Crystal record: Pb2ZrSnO6 (Pm)

The starting structure is that of PbZrO3 (Amm2), with 1/2 of the Zr replaced by Sn in one ordered arrangement.

Structure relaxed by r2SCAN in the program VASP. Also run on that structure: the hybrid HSE06@PBE (GPAW). Relaxed separately: PBEsol (VASP).

Computing times, on virtual CPUs of a shared Intel Xeon server
Method | k-points | One run
r2SCAN (VASP) | 6×6×3 | not given
r2SCAN (GPAW) | 6×6×3 | 4.6 min on 8 CPUs
PBEsol (VASP) | 6×6×3 | not given
mBJ (VASP) | 6×6×3 | not given
HSE06@PBE (GPAW) | 3×3×2 | 2.9 min on 2 CPUs
One run is the wall time to compute the 10-atom cell from scratch, at fixed geometry with those k-points, plus any analysis of its bands, orbitals and charges, which differs between methods.

A machine-learned potential finds that this structure, once disturbed, distorts and gains at least 10 meV per atom. Spin-orbit coupling is left out of the properties listed below, though the crystal holds Pb.

The crystal is monoclinic (Pm). Its primitive cell in JSON:
{"lattice_angstrom": [[4.1697, 0.0, 0.0036], [0.0, 4.1249, 0.0], [-0.1387, 0.0, 8.2965]], "species": ["O", "O", "O", "O", "O", "O", "Zr", "Sn", "Pb", "Pb"], "fractional": [[0.562, 0.5, 0.9827], [0.0277, 0.5, 0.7157], [0.5529, 0.0, 0.7222], [0.5428, 0.5, 0.4913], [0.0256, 0.5, 0.2224], [0.5546, 0.0, 0.2222], [0.5072, 0.5, 0.2471], [0.5177, 0.5, 0.7419], [0.976, 0.0, 0.528], [0.9474, 0.0, 0.0195]]}

At 0 K, PBEsol finds it unstable, with imaginary vibration at the zone centre (down to 53i cm⁻¹).

Band gap (eV): r2SCAN gives 3.03, HSE06@PBE gives 3.66, PBEsol gives 2.46
Formation energy (eV/atom): r2SCAN gives −2.188, PBEsol gives −2.035
Volume per atom (Å³): r2SCAN gives 14.27, PBEsol gives 14.15
Harmonic-mean electron mass (m_e): r2SCAN gives 0.422, PBEsol gives 0.447
Harmonic-mean hole mass (m_e): r2SCAN gives 0.93, PBEsol gives 0.90

In r2SCAN the gap is indirect; the valence edge is mainly O p and Pb s.